Relaxed structures: BaSi2

In BaSi2, one Si atom in 16 (site 3 of 3) was replaced by P, Ga or In. All runs used one cell of 24 atoms, in which the atoms and the lattice relaxed.

BaSi2 (Pnma), relaxed in PBEsol (VASP):
{"group": "Pnma", "cell": {"a": 8.873, "b": 6.652, "c": 11.4}, "sites": [["Ba", "4c", 0.016, 0.25, 0.6901], ["Ba", "4c", 0.1607, 0.75, 0.9059], ["Si", "4c", 0.0846, 0.75, 0.5924], ["Si", "4c", 0.1947, 0.25, 0.9646], ["Si", "8d", 0.1903, 0.0698, 0.1466]]}

P substituting for Si (site 3 of 3) in BaSi2 (Pnma), 1 in 16, relaxed in PBEsol (VASP):
24
Lattice="0 -6.6326 0 -8.828 0 -0.0003 -0.0004 0 -11.4018" pbc="T T T"
Si -7.12 -4.974 -10.986
Ba -7.416 -1.658 -10.336
Si -3.681 -1.658 -10.345
Si -1.684 -2.864 -9.731
Si -1.684 -0.452 -9.731
Ba -4.288 -4.974 -9.217
Ba -8.701 -4.974 -7.931
Si -6.103 -2.862 -7.337
Si -6.103 -0.455 -7.337
Ba -2.962 -1.658 -6.802
P -7.99 -1.658 -6.701
Si -2.732 -4.974 -6.156
Si -6.122 -1.658 -5.259
Si -0.745 -4.974 -4.714
Ba -5.832 -4.974 -4.564
Si -2.735 -6.177 -4.064
Si -2.735 -3.772 -4.064
Ba -0.148 -1.658 -3.488
Ba -4.546 -1.658 -2.186
Si -7.153 -6.179 -1.664
Si -7.153 -3.77 -1.664
Ba -1.43 -4.974 -1.102
Si -5.157 -4.974 -1.042
Si -1.723 -1.658 -0.403

Ga substituting for Si (site 3 of 3) in BaSi2 (Pnma), 1 in 16, spin-polarized, relaxed in PBEsol (VASP):
24
Lattice="0 -6.6869 0 -8.8514 0 0.0002 0.0003 0 -11.3443" pbc="T T T"
Si -7.136 -5.015 -10.936
Ba -7.358 -1.672 -10.319
Si -3.663 -1.672 -10.224
Si -1.651 -2.882 -9.674
Si -1.651 -0.462 -9.674
Ba -4.288 -5.015 -9.146
Ba -8.722 -5.015 -7.827
Si -6.153 -2.89 -7.307
Si -6.153 -0.453 -7.307
Ga -8.341 -1.672 -6.836
Ba -2.988 -1.672 -6.738
Si -2.702 -5.015 -6.068
Si -6.033 -1.672 -5.284
Ba -5.866 -5.015 -4.629
Si -0.744 -5.015 -4.618
Si -2.748 -6.218 -3.999
Si -2.748 -3.813 -3.999
Ba -0.111 -1.672 -3.545
Ba -4.555 -1.672 -2.157
Si -7.16 -6.213 -1.672
Si -7.16 -3.818 -1.672
Ba -1.424 -5.015 -1.078
Si -5.165 -5.015 -1.033
Si -1.692 -1.672 -0.388

In substituting for Si (site 3 of 3) in BaSi2 (Pnma), 1 in 16, spin-polarized, relaxed in PBEsol (VASP):
24
Lattice="0 -6.7252 0 -8.9159 0 0.0512 0.0662 0 -11.3255" pbc="T T T"
Si -7.09 -5.044 -10.881
Ba -7.31 -1.681 -10.303
Si -3.577 -1.681 -10.187
Si -1.571 -2.896 -9.627
Si -1.571 -0.467 -9.627
Ba -4.245 -5.044 -9.095
Ba -8.735 -5.044 -7.779
Si -6.156 -2.895 -7.291
Si -6.156 -0.467 -7.291
In -8.562 -1.681 -6.818
Ba -3.084 -1.681 -6.68
Si -2.686 -5.044 -6.043
Si -6.101 -1.681 -5.24
Ba -5.871 -5.044 -4.603
Si -0.733 -5.044 -4.601
Si -2.741 -6.246 -3.969
Si -2.741 -3.841 -3.969
Ba -0.116 -1.681 -3.467
Ba -4.563 -1.681 -2.136
Si -7.175 -6.24 -1.639
Si -7.175 -3.848 -1.639
Ba -1.389 -5.044 -1.055
Si -5.18 -5.044 -0.992
Si -1.67 -1.681 -0.361
